Relaxed structures: Ta2NbC3

Films of Ta2NbC3 with (10-11) faces were cut to different thicknesses. Each has the bulk's composition, and bare surfaces. Indices refer to the conventional cell of the ordered crystal (P-62m). The in-plane lattice was held at the bulk's, and all atoms relaxed.

Ta2NbC3 (P-62m), relaxed in PBEsol (GPAW):
{"group": "P-62m", "cell": {"a": 5.245, "c": 2.996}, "sites": [["C", "3f", 0, 0.4081, 0], ["Nb", "1a", 0, 0, 0], ["Ta", "2d", "1/3", "2/3", 0.5]]}

The (10-11) surface of Ta2NbC3 (P-62m), 5.0 Å film, relaxed in PBEsol (GPAW):
12
Lattice="6.0408 0.0009 0 -2.2782 4.725 0 0 0 17.5421" pbc="T T F"
C 1.088 2.544 6.648
Ta -0.833 2.395 7.268
C 3.623 1.052 7.423
Nb 2.222 3.887 7.581
Ta 1.618 0.885 7.94
C -1.767 3.753 8.46
C -0.245 1.576 9.082
Ta 3.654 1.867 9.602
Nb 0.929 3.263 9.961
C 2.274 0.402 10.119
Ta -2.042 4.724 10.275
C 2.686 3.315 10.894

The (10-11) surface of Ta2NbC3 (P-62m), 7.5 Å film, relaxed in PBEsol (GPAW):
18
Lattice="6.0408 0.0009 0 -2.2782 4.725 0 0 0 20.041" pbc="T T F"
C 1.098 2.546 6.639
Ta -0.842 2.408 7.254
C 3.622 1.053 7.394
Nb 2.182 3.899 7.599
Ta 1.589 0.861 7.996
C 4.209 3.757 8.422
C -0.174 1.63 9.001
Ta 3.791 1.816 9.657
C 2.162 0.464 10.02
Nb 0.818 3.25 10.02
Ta 0.089 0.031 10.384
C 2.704 3.018 11.04
C 4.351 0.914 11.618
Ta 2.208 1.159 12.045
Nb -0.539 2.587 12.442
C -1.487 4.413 12.647
Ta 2.511 4.025 12.787
C 1.195 2.593 13.402

The (10-11) surface of Ta2NbC3 (P-62m), 10.0 Å film, relaxed in PBEsol (GPAW):
24
Lattice="6.0408 0.0009 0 -2.2782 4.725 0 0 0 22.5398" pbc="T T F"
C 1.064 2.527 6.649
Ta -0.878 2.38 7.248
C 3.576 1.034 7.365
Nb 2.16 3.882 7.597
Ta 1.563 0.839 8.005
C 4.187 3.75 8.399
C -0.226 1.592 8.994
Ta 3.739 1.83 9.657
C 2.143 0.452 10.033
Nb 0.769 3.238 9.984
Ta 0.044 0.012 10.423
C 2.601 3.024 11.037
C 4.443 1.001 11.503
Ta 2.351 1.124 12.117
C -1.579 4.481 12.506
Nb -0.625 2.566 12.556
Ta 2.39 4.091 12.883
C 1.282 2.319 13.546
C 2.887 0.211 14.141
Ta 0.758 0.451 14.535
Nb 4.045 1.88 14.943
C 3.114 3.723 15.174
Ta 1.072 3.32 15.291
C -0.252 1.892 15.891
